Relaxed structures: BeHfSi

In BeHfSi, every Hf atom was replaced by Ti, Zr or Ta. Each began in the structure of BeHfSi, and the atoms and the lattice relaxed within its symmetry.

BeHfSi (P63/mmc), relaxed in PBEsol (VASP):
{"group": "P6_3/mmc", "cell": {"a": 3.688, "c": 7.032}, "sites": [["Be", "2c", "1/3", "2/3", 0.25], ["Hf", "2a", 0, 0, 0], ["Si", "2d", "1/3", "2/3", 0.75]]}

BeHfSi (P63/mmc), relaxed in LDA (GPAW):
{"group": "P6_3/mmc", "cell": {"a": 3.662, "c": 6.986}, "sites": [["Be", "2c", "1/3", "2/3", 0.25], ["Hf", "2a", 0, 0, 0], ["Si", "2d", "1/3", "2/3", 0.75]]}

BeTiSi (P63/mmc), relaxed in LDA (GPAW):
{"group": "P6_3/mmc", "cell": {"a": 3.631, "c": 6.352}, "sites": [["Be", "2c", "1/3", "2/3", 0.25], ["Si", "2d", "1/3", "2/3", 0.75], ["Ti", "2a", 0, 0, 0]]}

BeZrSi (P63/mmc), relaxed in LDA (GPAW):
{"group": "P6_3/mmc", "cell": {"a": 3.688, "c": 7.086}, "sites": [["Be", "2c", "1/3", "2/3", 0.25], ["Si", "2d", "1/3", "2/3", 0.75], ["Zr", "2a", 0, 0, 0]]}

BeTaSi (P63/mmc), relaxed in LDA (GPAW):
{"group": "P6_3/mmc", "cell": {"a": 3.629, "c": 6.496}, "sites": [["Be", "2c", "1/3", "2/3", 0.25], ["Si", "2d", "1/3", "2/3", 0.75], ["Ta", "2a", 0, 0, 0]]}

BeTaSi (P63/mmc), held on the lattice of BeHfSi, relaxed in PBEsol (VASP):
{"group": "P6_3/mmc", "cell": {"a": 3.686, "c": 7.043}, "sites": [["Be", "2c", "1/3", "2/3", 0.25], ["Si", "2d", "1/3", "2/3", 0.75], ["Ta", "2a", 0, 0, 0]]}

BeTaSi (P63/mmc), held on the lattice of BeHfSi, relaxed in LDA (GPAW):
{"group": "P6_3/mmc", "cell": {"a": 3.66, "c": 6.997}, "sites": [["Be", "2c", "1/3", "2/3", 0.25], ["Si", "2d", "1/3", "2/3", 0.75], ["Ta", "2a", 0, 0, 0]]}
